Relaxed structures from a DFT study of P on Nb's site in Nb2O5 (C2/c)

They can include metastable forms and reference structures, such as a clean host or a free molecule. Learned potentials proposed many of the starting structures, and made any amorphous part.

A periodic cell (Nb47O120P, charge +3, atomic moments summing to 0.9 μB), relaxed in r2SCAN:
168
Lattice="-12.7944 0 -0.0595 -3.5454 7.3394 -10.813 -3.5454 -7.3394 -10.813" pbc="T T T"
O -17.675 -0.142 -21.008
O -7.221 0.647 -20.349
O -10.22 -0.348 -19.67
O -12.757 0.301 -19.161
O -15.681 -0.219 -18.787
O -11.745 -2.062 -18.263
O -18.143 0.373 -17.994
Nb -9.951 -1.187 -17.578
Nb -6.414 -1.22 -17.564
O -8.171 -0.441 -17.62
Nb -12.759 1.257 -17.616
O -14.537 2.005 -17.614
Nb -16.303 1.232 -17.518
O -17.373 -2.08 -16.946
O -10.962 0.368 -16.933
O -17.358 2.817 -16.945
O -13.496 -0.271 -16.461
O -7.067 2.115 -16.512
O -7.115 -2.732 -16.408
O -9.915 2.741 -16.067
O -9.93 -2.153 -16.036
O -16.276 0.29 -15.982
O -12.464 -2.789 -15.56
O -12.431 2.085 -15.575
O -6.067 -0.372 -15.492
O -8.892 -4.432 -14.873
Nb -10.677 -3.694 -14.886
Nb -7.108 -3.73 -14.874
O -15.277 -2.004 -14.911
Nb -17.072 -1.29 -14.888
Nb -13.512 -1.257 -14.925
O -8.856 0.473 -14.893
Nb -10.633 1.21 -14.899
Nb -7.071 1.193 -14.906
O -15.21 2.863 -14.884
Nb -16.943 3.603 -14.878
Nb -13.415 3.635 -14.936
O -5.297 -2.827 -14.197
O -11.672 -0.352 -14.233
O -5.273 2.103 -14.237
O -11.697 4.561 -14.236
O -14.2 -4.608 -13.765
O -14.187 0.285 -13.753
O -7.793 2.748 -13.761
O -14.251 5.185 -13.828
O -7.808 -2.163 -13.717
O -17.072 -5.165 -13.388
O -17.068 -0.297 -13.36
O -10.661 2.197 -13.366
O -17.041 4.61 -13.369
O -10.668 -2.717 -13.342
O -13.193 -2.092 -12.868
O -6.786 0.38 -12.856
O -13.175 2.837 -12.862
O -6.798 -4.511 -12.809
O -6.8 5.285 -12.839
Nb -11.352 -1.09 -12.285
Nb -14.221 6.13 -12.294
Nb -11.403 -6.073 -12.213
Nb -14.183 -3.616 -12.232
Nb -4.964 -3.606 -12.167
O -15.978 -2.903 -12.219
Nb -7.774 -1.176 -12.192
O -9.584 -0.431 -12.191
Nb -14.209 1.289 -12.227
Nb -4.986 1.273 -12.166
O -15.995 2.003 -12.24
Nb -11.388 3.736 -12.18
Nb -7.807 3.71 -12.21
O -9.597 4.444 -12.186
Nb -4.997 6.158 -12.173
Nb -7.821 -6 -12.097
O -9.61 -5.332 -12.134
O -12.388 0.39 -11.565
O -12.428 -4.533 -11.532
O -6.005 -2.068 -11.527
O -6.004 2.828 -11.529
O -12.436 5.31 -11.506
O -15.034 -5.314 -11.188
O -14.902 -0.271 -11.06
O -14.915 4.645 -11.073
O -8.526 -2.729 -11.019
O -8.521 2.174 -11.047
O -8.521 7.069 -11.024
O -11.459 -7.041 -10.658
O -11.368 -2.081 -10.663
O -11.375 2.751 -10.656
O -4.971 -4.585 -10.62
O -4.981 0.303 -10.624
O -4.977 5.204 -10.619
O -13.933 -2.86 -10.177
O -13.894 2.102 -10.184
P -15.081 -6.309 -10.079
O -7.453 -5.259 -10.107
O -7.501 -0.356 -10.143
O -7.499 4.538 -10.148
Nb -12.023 -3.525 -9.605
Nb -5.66 -6.128 -9.492
O -10.325 -4.431 -9.494
Nb -8.528 -3.677 -9.468
O -3.918 -1.992 -9.502
Nb -14.94 -1.266 -9.534
Nb -5.7 -1.241 -9.467
O -10.308 0.484 -9.491
Nb -12.101 1.185 -9.498
Nb -8.518 1.203 -9.504
O -3.893 2.925 -9.471
Nb -5.681 3.634 -9.474
Nb -14.903 3.654 -9.537
Nb -12.042 6.093 -9.5
Nb -8.467 6.084 -9.49
O -10.313 5.384 -9.441
O -13.122 4.587 -8.859
O -14.579 -5.353 -8.778
O -13.17 -5.225 -8.805
O -6.712 -2.81 -8.83
O -13.116 -0.375 -8.841
O -6.711 2.091 -8.826
O -9.235 -2.159 -8.331
O -2.837 0.259 -8.299
O -9.228 2.749 -8.339
O -2.838 5.217 -8.332
O -5.641 -5.193 -7.953
O -12.076 -2.709 -7.977
O -12.098 2.184 -7.978
O -5.687 -0.281 -7.923
O -5.689 4.615 -7.936
O -14.627 -2.174 -7.52
O -14.611 2.825 -7.492
O -8.16 -4.528 -7.444
O -8.208 0.374 -7.448
O -4.539 -3.006 -6.888
Nb -6.412 -3.621 -6.79
Nb -12.792 -1.177 -6.815
Nb -9.217 -1.155 -6.792
O -11.02 -0.463 -6.78
Nb -6.403 1.291 -6.779
Nb -2.822 1.278 -6.783
O -4.612 1.99 -6.774
Nb -12.803 3.73 -6.805
Nb -9.23 3.724 -6.802
O -11.02 4.451 -6.801
Nb -2.78 -3.47 -6.387
O -13.834 0.345 -6.167
O -7.398 -2.076 -6.139
O -7.426 2.827 -6.122
O -9.92 -2.736 -5.66
O -3.559 -0.276 -5.604
O -9.945 2.179 -5.646
O -12.85 -2.192 -5.281
O -12.803 2.726 -5.28
O -6.399 0.3 -5.238
O -8.914 -0.359 -4.764
O -2.585 -2.774 -4.666
O -2.533 2.081 -4.724
O -5.333 -1.978 -4.088
Nb -7.112 -1.228 -4.083
O -11.731 0.459 -4.117
Nb -13.51 1.2 -4.111
Nb -9.953 1.195 -4.112
Nb -3.631 -1.066 -3.967
O -1.755 -0.352 -3.402
O -8.141 2.088 -3.416
O -4.328 0.383 -2.897
O -7.095 -0.268 -2.53
O -9.635 0.348 -2.08
O -12.454 -0.456 -1.44
O -2.446 0.385 -0.71

A periodic cell (Nb19O50P), relaxed in r2SCAN:
70
Lattice="6.3972 -7.3394 0.0298 -7.8231 -2.4465 5.3619 -4.9713 -7.3394 -5.4214" pbc="T T T"
Nb -0.505 -13.532 -4.066
O -4.988 -6.655 -4.07
P -3.456 -5.983 -4.113
Nb -3.538 -11.083 -4.048
O -1.678 -15.036 -3.434
O -1.782 -10.104 -3.368
O 2.284 -12.119 -2.978
O -4.285 -9.541 -2.868
O -0.698 -12.526 -2.566
O -7.134 -10.072 -2.555
O -0.713 -7.597 -2.484
O -3.256 -11.927 -2.003
O 3.104 -9.475 -1.998
O -3.235 -6.979 -1.966
O -6.078 -12.695 -1.355
Nb 2.132 -11.073 -1.42
Nb -1.489 -11.009 -1.352
O 0.35 -10.364 -1.408
Nb -7.831 -8.512 -1.409
Nb -4.252 -8.497 -1.387
O -6.056 -7.782 -1.414
O 0.32 -5.352 -1.369
Nb -4.308 -13.497 -1.296
Nb -1.483 -6.114 -1.33
Nb 2.111 -6.04 -1.295
O -2.458 -14.316 -0.709
O -8.926 -11.807 -0.687
O -2.457 -9.441 -0.675
O -2.469 -4.534 -0.706
O 3.965 -6.974 -0.641
O -5.015 -10.036 -0.189
O 1.405 -7.598 -0.163
O -4.984 -5.205 -0.213
O 1.413 -2.658 -0.111
O -4.974 -14.963 -0.048
O -7.843 -14.374 0.147
O -7.873 -9.476 0.147
O -1.466 -11.99 0.196
O -1.451 -7.049 0.222
O -1.448 -2.153 0.196
O -3.98 -2.829 0.607
O -3.986 -12.569 0.69
O -3.978 -7.698 0.71
O 2.476 -5.247 0.712
O -10.535 -9.824 0.792
O -6.852 -11.708 1.335
Nb -8.627 -10.977 1.318
Nb -5.031 -11.025 1.325
O -0.357 -9.299 1.346
Nb 1.459 -8.61 1.349
O -6.802 -6.886 1.328
Nb -8.605 -6.199 1.298
Nb -5.004 -6.168 1.344
O -0.38 -4.436 1.332
Nb -2.16 -3.714 1.329
Nb -2.159 -8.617 1.383
O -9.747 -7.778 1.858
O -3.198 -10.16 2.001
O -3.219 -5.234 2.013
O -5.679 -9.508 2.545
O -5.752 -4.596 2.525
O 0.697 -7.102 2.568
O -8.604 -5.237 2.846
O -2.182 -7.589 2.891
O -4.696 -6.944 3.388
O -4.673 -2.086 3.361
Nb -2.922 -10.997 4.022
O -1.154 -10.245 3.996
Nb -2.909 -6.017 4.049
Nb -5.756 -3.586 4.032

A periodic cell (Nb19O50P, charge +2), relaxed in r2SCAN:
70
Lattice="6.3972 -7.3394 0.0298 -7.8231 -2.4465 5.3619 -4.9713 -7.3394 -5.4214" pbc="T T T"
O -5.068 -6.842 -4.169
Nb -0.658 -13.458 -4.056
Nb -3.567 -11.052 -4.144
P -3.598 -6.841 -3.834
O -1.691 -14.999 -3.403
O -1.732 -10.156 -3.414
O 1.824 -11.751 -2.868
O -4.276 -9.522 -2.935
O -0.806 -7.569 -2.604
O -0.725 -12.493 -2.526
O -7.099 -10.073 -2.51
O -3.351 -6.961 -2.313
O -3.256 -11.818 -2.095
O 3.199 -9.396 -2.034
Nb -1.334 -10.82 -1.454
Nb -4.143 -13.281 -1.396
Nb 2.168 -11.005 -1.351
Nb -7.86 -8.513 -1.414
O -6.069 -7.79 -1.403
Nb -1.4 -6.063 -1.393
Nb 2.168 -6.079 -1.351
O 0.342 -5.345 -1.378
O -6.012 -12.797 -1.284
O 0.35 -10.104 -1.269
Nb -4.377 -8.717 -1.294
O -2.465 -9.376 -0.764
O -2.51 -14.304 -0.696
O -8.871 -11.853 -0.723
O 3.965 -6.972 -0.68
O -2.467 -4.546 -0.733
O 1.411 -2.79 -0.286
O -5.04 -10.151 -0.23
O 1.422 -7.569 -0.168
O -5.008 -5.171 -0.222
O -7.807 -14.418 0.127
O -1.445 -11.876 0.113
O -7.94 -9.484 0.147
O -1.444 -7.054 0.113
O -1.4 -2.158 0.184
O -3.978 -12.613 0.643
O -3.945 -7.698 0.576
O -10.596 -10.313 0.742
O 2.509 -5.257 0.728
O -3.925 -2.753 0.748
O -10.765 -7.905 1.017
Nb -8.519 -11.057 1.248
Nb -8.426 -5.988 1.203
O -6.772 -11.766 1.344
O -0.364 -9.304 1.333
Nb -2.139 -8.605 1.318
O -6.747 -6.9 1.28
Nb -4.951 -6.17 1.291
O -0.369 -4.438 1.335
Nb -2.165 -3.685 1.349
Nb -4.963 -11.117 1.416
Nb 1.424 -8.572 1.359
O -3.178 -10.133 1.94
O -9.639 -7.567 1.893
O -3.168 -5.249 1.989
O -5.72 -4.609 2.415
O -5.698 -9.508 2.475
O 0.714 -7.103 2.615
O -2.149 -7.593 2.835
O -8.515 -5.156 2.82
O -4.661 -6.978 3.35
O -4.671 -2.087 3.385
Nb -5.709 -3.656 3.947
Nb -2.844 -10.97 4.04
O -1.066 -10.223 3.993
Nb -2.845 -6.075 4.013

A periodic cell (Nb19O50P, charge +4), relaxed in r2SCAN:
70
Lattice="6.3972 -7.3394 0.0298 -7.8231 -2.4465 5.3619 -4.9713 -7.3394 -5.4214" pbc="T T T"
Nb -0.82 -13.422 -4.111
Nb -3.549 -10.938 -4.144
O -5.206 -6.761 -3.958
O -1.717 -15.011 -3.42
O -1.736 -10.103 -3.432
P -4.111 -6.1 -3.199
O 2.142 -11.987 -2.899
O -4.275 -9.477 -2.945
O -0.734 -12.467 -2.563
O -7.089 -10.058 -2.55
O -0.792 -7.635 -2.511
O -3.23 -11.786 -2.112
O -3.445 -6.885 -2.084
O 3.148 -9.462 -2.046
Nb -1.358 -10.842 -1.466
Nb -4.171 -13.228 -1.428
O -6.027 -12.763 -1.357
O 0.418 -10.205 -1.397
Nb -7.829 -8.519 -1.437
O -6.052 -7.787 -1.373
Nb 2.18 -6.099 -1.413
O 0.369 -5.342 -1.366
Nb -4.38 -8.746 -1.273
Nb -1.351 -6.102 -1.336
Nb 2.203 -10.881 -1.106
O -2.449 -9.381 -0.774
O -2.572 -14.345 -0.731
O -8.891 -11.826 -0.724
O 3.955 -6.992 -0.72
O -2.442 -4.555 -0.742
O -5.023 -10.229 -0.266
O -4.993 -5.201 -0.283
O 1.428 -7.577 -0.191
O 1.416 -2.6 -0.229
O -7.781 -14.408 0.107
O -1.473 -11.904 0.089
O -7.833 -9.486 0.133
O -1.427 -2.186 0.144
O -1.421 -7.058 0.189
O -4.045 -12.73 0.619
O -3.955 -7.738 0.614
O -3.961 -2.792 0.645
O -10.383 -9.962 0.709
O 2.472 -5.204 0.675
O -10.566 -8.527 0.993
Nb -8.453 -6.051 1.143
O -6.76 -11.818 1.337
Nb -8.473 -11.007 1.266
O -0.359 -9.336 1.293
Nb -2.153 -8.618 1.34
O -6.75 -6.892 1.263
Nb -4.944 -6.179 1.272
O -0.317 -4.441 1.346
Nb -2.082 -3.719 1.341
Nb -4.963 -11.149 1.391
Nb 1.36 -8.486 1.386
O -9.518 -7.851 1.828
O -3.187 -10.19 1.937
O -3.175 -5.234 1.952
O -5.715 -9.535 2.422
O -5.722 -4.594 2.374
O 0.666 -7.073 2.569
O -2.168 -7.616 2.848
O -8.6 -5.224 2.765
O -4.669 -6.967 3.325
O -4.647 -2.065 3.317
Nb -5.676 -3.613 3.883
Nb -2.809 -10.978 4.003
O -1.072 -10.211 3.985
Nb -2.871 -6.06 4.013

A periodic cell (Nb19O50P, charge +4), relaxed in HSE06:
70
Lattice="6.3972 -7.3394 0.0298 -7.8231 -2.4465 5.3619 -4.9713 -7.3394 -5.4214" pbc="T T T"
Nb -0.746 -13.493 -4.087
Nb -3.481 -11.013 -4.129
O -5.343 -7.13 -4.14
P -3.864 -6.909 -3.833
O -1.771 -14.969 -3.351
O -1.731 -10.101 -3.425
O -3.102 -4.629 -3.206
O -4.264 -9.571 -2.852
O -0.657 -12.471 -2.653
O -7.157 -10.035 -2.601
O -0.87 -7.519 -2.647
O -3.54 -7.009 -2.325
O -3.172 -11.849 -2.091
O 3.155 -9.497 -2.047
Nb -1.329 -10.829 -1.496
O 0.487 -10.361 -1.462
Nb -7.912 -8.512 -1.433
O -6.124 -7.933 -1.356
Nb -1.329 -6.069 -1.379
Nb -4.142 -13.199 -1.337
O -6.012 -12.839 -1.288
Nb -4.382 -8.719 -1.294
Nb 2.224 -6.082 -1.349
O 0.38 -5.419 -1.304
Nb 2.277 -10.82 -0.949
O -2.437 -9.439 -0.776
O -2.576 -14.329 -0.662
O -8.877 -11.882 -0.698
O 3.931 -7.028 -0.698
O -2.458 -4.56 -0.671
O -5.014 -10.14 -0.177
O -4.923 -5.187 -0.237
O 1.431 -2.744 -0.205
O 1.429 -7.545 -0.076
O -7.809 -14.482 0.045
O -1.397 -11.886 0.003
O -8.009 -9.504 0.086
O -1.499 -7.087 0.061
O -1.479 -2.242 0.082
O -3.95 -12.535 0.599
O -3.971 -7.695 0.576
O -10.68 -10.127 0.687
O 2.506 -5.226 0.695
O -4.007 -2.73 0.67
O -5.177 -15.107 1.16
Nb -8.5 -11.007 1.232
Nb -8.376 -5.93 1.161
O -0.395 -9.232 1.305
Nb -2.177 -8.587 1.303
O -6.718 -6.777 1.28
Nb -4.888 -6.145 1.283
O -6.781 -11.673 1.363
Nb -4.954 -11.053 1.419
O -0.294 -4.396 1.414
Nb -2.027 -3.725 1.376
Nb 1.299 -8.392 1.475
O -3.22 -10.1 1.972
O -3.149 -5.211 1.977
O -9.581 -7.438 2.1
O -5.694 -9.535 2.541
O -5.659 -4.615 2.467
O 0.667 -7.041 2.67
O -8.512 -5.029 2.687
O -2.181 -7.571 2.764
O -4.652 -7.007 3.328
O -4.703 -2.103 3.341
Nb -5.676 -3.663 3.947
Nb -2.818 -10.974 4.018
O -1.07 -10.319 3.995
Nb -2.845 -6.095 4.024

A periodic cell (Nb19O50P, charge +3, net moment 1 μB), relaxed in HSE06:
70
Lattice="6.3972 -7.3394 0.0298 -7.8231 -2.4465 5.3619 -4.9713 -7.3394 -5.4214" pbc="T T T"
O 1.223 -13.96 -4.177
Nb -0.782 -13.437 -4.09
Nb -3.505 -10.962 -4.051
O -1.71 -14.99 -3.358
O -1.716 -10.088 -3.378
O -3.209 -5.299 -3.399
O -4.204 -9.515 -2.853
O -0.699 -12.497 -2.603
O -7.135 -10.046 -2.571
O -0.828 -7.527 -2.622
O -3.199 -11.879 -1.983
O 3.117 -9.593 -2.008
O -3.212 -7.083 -1.728
Nb -1.41 -10.852 -1.479
O -6.073 -12.726 -1.383
O 0.432 -10.404 -1.419
Nb -7.851 -8.476 -1.421
O -6.069 -7.887 -1.366
Nb -4.283 -13.29 -1.299
Nb -4.264 -8.539 -1.334
Nb 2.116 -6.089 -1.319
O 0.332 -5.504 -1.335
Nb -1.482 -6.194 -1.213
Nb 2.205 -10.844 -0.907
O -2.485 -14.317 -0.67
O -8.917 -11.832 -0.701
O -2.392 -9.462 -0.682
O 3.971 -7.058 -0.668
O -2.477 -4.592 -0.664
O -5.128 -15.038 -0.396
O -4.93 -5.243 -0.204
O -4.934 -10.09 -0.118
O 1.467 -7.605 -0.093
O 1.454 -2.698 -0.133
O -7.883 -14.346 0.092
O -1.368 -11.853 0.126
O -7.95 -9.495 0.085
O -1.501 -2.257 0.145
O -1.388 -7.079 0.295
O -10.658 -9.889 0.547
O -3.99 -12.614 0.638
P -11.621 -8.731 0.637
O -3.952 -7.745 0.742
O 2.493 -5.226 0.723
O -4.018 -2.77 0.711
Nb -8.395 -5.908 1.121
Nb -8.477 -10.971 1.255
O -6.751 -6.824 1.3
Nb -4.939 -6.205 1.33
O -6.793 -11.677 1.363
Nb -4.953 -11.024 1.383
O -0.372 -9.249 1.402
Nb -2.181 -8.633 1.423
O -0.298 -4.381 1.414
Nb -2.043 -3.736 1.413
Nb 1.317 -8.396 1.503
O -9.736 -7.669 1.934
O -3.197 -10.184 2.034
O -3.177 -5.224 1.997
O -5.686 -4.637 2.472
O -5.674 -9.562 2.574
O 0.721 -6.957 2.564
O -8.593 -5.179 2.735
O -2.203 -7.623 2.874
O -4.686 -2.097 3.324
O -4.69 -6.994 3.376
Nb -5.673 -3.654 3.932
Nb -2.877 -11.031 4.045
O -1.107 -10.393 4.024
Nb -2.919 -6.059 4.022

A periodic cell (Nb19O50P, charge +2), relaxed in HSE06:
70
Lattice="6.3972 -7.3394 0.0298 -7.8231 -2.4465 5.3619 -4.9713 -7.3394 -5.4214" pbc="T T T"
O 1.249 -13.895 -4.162
Nb -0.732 -13.447 -4.094
Nb -3.477 -10.976 -4.047
O -1.695 -14.989 -3.384
O -1.724 -10.094 -3.382
O -3.26 -5.192 -3.389
O -4.213 -9.538 -2.837
O -0.719 -12.496 -2.611
O -7.138 -10.048 -2.596
O -0.782 -7.577 -2.594
O -3.209 -11.899 -1.983
O 3.129 -9.57 -2.004
O -3.2 -7.126 -1.738
O -6.068 -12.734 -1.385
Nb -1.445 -10.941 -1.391
O 0.427 -10.448 -1.408
Nb -7.849 -8.495 -1.408
O -6.069 -7.895 -1.364
Nb -4.285 -13.346 -1.289
Nb -4.263 -8.559 -1.33
Nb -1.511 -6.185 -1.285
Nb 2.109 -6.071 -1.313
O 0.326 -5.498 -1.35
Nb 2.199 -10.852 -0.943
O -2.486 -14.343 -0.694
O -8.908 -11.827 -0.708
O -2.412 -9.49 -0.655
O 3.975 -7.024 -0.661
O -2.478 -4.584 -0.657
O -5.087 -15.054 -0.425
O -4.931 -5.253 -0.199
O -4.951 -10.09 -0.107
O 1.467 -7.603 -0.102
O 1.466 -2.677 -0.112
O -7.888 -14.335 0.084
O -1.441 -11.95 0.119
O -7.939 -9.509 0.092
O -1.501 -2.231 0.139
O -1.422 -7.078 0.244
O -3.992 -12.611 0.648
O -10.631 -9.847 0.606
P -11.541 -8.628 0.745
O 2.492 -5.226 0.708
O -4.021 -2.774 0.684
O -3.973 -7.735 0.752
Nb -8.487 -6.051 1.238
Nb -8.49 -11.003 1.284
O -6.767 -6.815 1.323
Nb -4.943 -6.196 1.335
O -6.784 -11.689 1.362
Nb -4.95 -11.032 1.39
O -0.362 -9.236 1.398
Nb -2.171 -8.615 1.397
O -0.296 -4.371 1.395
Nb -2.041 -3.739 1.384
Nb 1.341 -8.399 1.49
O -3.186 -10.166 2.036
O -9.66 -7.605 2.039
O -3.179 -5.218 1.993
O 0.73 -6.951 2.539
O -5.684 -4.614 2.501
O -5.661 -9.557 2.586
O -8.562 -5.142 2.755
O -2.204 -7.605 2.857
O -4.678 -2.091 3.319
O -4.695 -6.98 3.375
Nb -2.873 -10.991 4.046
O -1.107 -10.374 4.033
Nb -2.914 -6.047 4.012
Nb -5.672 -3.63 3.96

A periodic cell (Nb19O50P, charge +1, net moment 1 μB), relaxed in HSE06:
70
Lattice="6.3972 -7.3394 0.0298 -7.8231 -2.4465 5.3619 -4.9713 -7.3394 -5.4214" pbc="T T T"
Nb -3.498 -11.063 -4.079
Nb -0.536 -13.528 -4.047
O -5.11 -6.659 -3.924
P -3.497 -6.105 -3.769
O -1.669 -15.015 -3.398
O -1.745 -10.092 -3.389
O 2.277 -12.077 -2.869
O -4.249 -9.532 -2.821
O -0.741 -12.49 -2.613
O -7.142 -10.067 -2.623
O -0.741 -7.586 -2.586
O -3.298 -6.907 -2.222
O -3.263 -11.929 -2.042
O 3.149 -9.488 -2.002
Nb -1.43 -10.99 -1.378
Nb 2.188 -11.018 -1.359
O 0.383 -10.406 -1.378
Nb -7.836 -8.558 -1.421
Nb -4.227 -8.512 -1.398
O -6.043 -7.924 -1.372
Nb -1.385 -6.056 -1.409
O 0.383 -5.426 -1.354
Nb -4.187 -13.427 -1.33
O -6.026 -12.886 -1.302
Nb 2.2 -6.078 -1.297
O -2.478 -14.382 -0.676
O -8.863 -11.866 -0.684
O -2.46 -9.454 -0.734
O -2.442 -4.563 -0.707
O 3.994 -7.003 -0.635
O -4.948 -10.053 -0.159
O 1.475 -7.581 -0.094
O -4.932 -5.172 -0.148
O 1.469 -2.625 -0.073
O -1.518 -7.097 0.038
O -7.856 -14.433 0.079
O -1.503 -11.996 0.09
O -7.899 -9.537 0.08
O -1.446 -2.184 0.109
O -4.961 -15.1 0.172
O -3.974 -7.664 0.644
O -3.951 -2.793 0.612
O -3.973 -12.59 0.673
O 2.449 -5.204 0.685
O -10.586 -9.764 0.75
Nb -8.498 -11.045 1.305
Nb -4.918 -11.009 1.326
O -0.339 -9.201 1.317
Nb -2.138 -8.584 1.31
O -6.778 -6.778 1.311
Nb -8.584 -6.201 1.294
Nb -4.957 -6.159 1.332
O -0.35 -4.338 1.334
Nb -2.143 -3.723 1.313
O -6.758 -11.668 1.359
Nb 1.481 -8.6 1.362
O -3.162 -10.127 1.968
O -9.67 -7.739 1.991
O -3.172 -5.221 2.013
O -5.62 -9.532 2.589
O -5.683 -4.614 2.575
O 0.756 -7.131 2.651
O -2.182 -7.583 2.776
O -8.599 -5.2 2.76
O -4.65 -2.127 3.346
O -4.657 -6.995 3.365
Nb -2.879 -10.995 4.013
O -1.109 -10.34 3.981
Nb -2.882 -6.068 4.036
Nb -5.708 -3.611 4.023

A periodic cell (Nb19O50P), relaxed in HSE06:
70
Lattice="6.3972 -7.3394 0.0298 -7.8231 -2.4465 5.3619 -4.9713 -7.3394 -5.4214" pbc="T T T"
P -3.915 -6 -4.345
O 1.053 -13.966 -4.237
Nb -0.835 -13.471 -4.122
Nb -3.555 -10.986 -4.036
O -1.739 -15.034 -3.395
O -1.716 -10.091 -3.431
O 2.385 -12.329 -3.036
O -4.21 -9.54 -2.831
O -0.767 -12.536 -2.625
O -7.185 -10.044 -2.641
O -0.719 -7.646 -2.558
O -3.228 -11.919 -2.03
O 3.153 -9.617 -2.028
O -3.192 -7.11 -1.754
Nb 2.225 -11.183 -1.481
O 0.469 -10.521 -1.506
O -6.07 -12.745 -1.42
Nb -1.435 -10.994 -1.384
Nb -7.857 -8.523 -1.393
O -6.076 -7.929 -1.364
Nb -1.432 -6.167 -1.378
Nb 2.16 -6.087 -1.352
Nb -4.269 -13.448 -1.348
Nb -4.227 -8.541 -1.329
O 0.389 -5.504 -1.268
O -2.475 -14.358 -0.678
O -8.897 -11.816 -0.697
O -2.422 -9.494 -0.668
O 3.927 -7.017 -0.7
O -2.424 -4.605 -0.716
O -4.876 -5.234 -0.216
O -5.149 -14.845 -0.133
O -4.957 -10.099 -0.145
O 1.472 -7.631 -0.11
O 1.459 -2.61 -0.074
O -7.928 -14.338 0.056
O -1.368 -11.952 0.073
O -7.958 -9.537 0.102
O -1.474 -2.178 0.11
O -1.41 -7.089 0.194
O -3.972 -2.837 0.578
O -3.915 -12.568 0.67
O -3.964 -7.731 0.722
O 2.434 -5.214 0.69
O -10.76 -9.601 0.893
O -6.731 -11.737 1.339
Nb -8.434 -11.077 1.307
Nb -4.875 -11.036 1.347
O -0.337 -9.269 1.345
Nb 1.468 -8.657 1.33
Nb -2.113 -8.569 1.339
O -6.696 -6.777 1.297
Nb -8.541 -6.171 1.325
Nb -4.932 -6.187 1.319
O -0.363 -4.304 1.325
Nb -2.176 -3.692 1.295
O -3.186 -10.125 2.004
O -3.182 -5.211 1.994
O -9.24 -7.6 2.136
O -5.687 -4.594 2.527
O -5.677 -9.573 2.555
O 0.745 -7.098 2.608
O -2.18 -7.595 2.825
O -8.522 -5.066 2.763
O -4.681 -6.981 3.341
O -4.682 -2.115 3.356
Nb -2.841 -10.994 4.003
O -1.093 -10.301 4.029
Nb -2.888 -6.028 4.001
Nb -5.694 -3.627 3.986

A periodic cell (Nb19O50P, charge -1, net moment 1 μB), relaxed in HSE06:
70
Lattice="6.3972 -7.3394 0.0298 -7.8231 -2.4465 5.3619 -4.9713 -7.3394 -5.4214" pbc="T T T"
O 1.132 -13.946 -4.087
Nb -0.803 -13.472 -4.086
Nb -3.531 -11.017 -4.052
P -3.969 -5.725 -4.051
O -1.714 -15.018 -3.414
O -1.727 -10.167 -3.411
O 2.133 -11.951 -2.939
O -4.199 -9.539 -2.855
O -7.138 -10.045 -2.656
O -0.754 -12.52 -2.589
O -0.759 -7.629 -2.59
O -3.24 -11.943 -2.003
O 3.149 -9.499 -1.991
O -3.234 -7.048 -1.855
O -6 -12.81 -1.375
Nb -1.45 -10.99 -1.37
O 0.402 -10.382 -1.383
Nb -7.814 -8.546 -1.409
Nb -4.233 -8.519 -1.358
O -6.036 -7.88 -1.42
Nb -1.464 -6.141 -1.397
Nb -4.214 -13.453 -1.3
Nb 2.174 -10.969 -1.27
Nb 2.155 -6.094 -1.338
O 0.379 -5.498 -1.324
O -8.771 -11.948 -0.811
O -2.456 -14.38 -0.664
O -2.427 -9.478 -0.704
O 3.968 -7.025 -0.674
O -2.442 -4.567 -0.71
O -4.915 -5.181 -0.168
O 1.454 -2.785 -0.154
O -4.933 -10.054 -0.144
O 1.47 -7.614 -0.094
O -5.073 -14.907 -0.018
O -7.882 -14.409 0.076
O -1.41 -11.959 0.093
O -7.784 -9.521 0.06
O -1.43 -7.081 0.133
O -1.451 -2.187 0.099
O -10.195 -10.333 0.47
O -3.971 -2.806 0.606
O -3.924 -12.574 0.68
O -3.948 -7.701 0.703
O 2.452 -5.255 0.709
O -6.743 -11.694 1.251
Nb -5.001 -11.058 1.325
Nb -8.631 -11.038 1.256
O -0.352 -9.251 1.319
Nb -2.19 -8.597 1.318
O -6.729 -6.799 1.301
Nb -8.566 -6.181 1.336
Nb -2.132 -3.735 1.302
Nb 1.41 -8.612 1.378
Nb -4.978 -6.131 1.366
O -0.348 -4.357 1.351
O -3.154 -10.119 2.011
O -3.101 -5.248 1.971
O -9.403 -7.606 2.083
O -5.663 -9.573 2.563
O 0.76 -7.13 2.641
O -5.586 -4.672 2.564
O -2.128 -7.635 2.81
O -8.532 -5.099 2.778
O -4.643 -7.047 3.346
O -4.639 -2.125 3.326
Nb -2.828 -10.98 4.003
Nb -2.833 -6.102 4.001
O -1.041 -10.337 4.051
Nb -5.639 -3.606 4.076
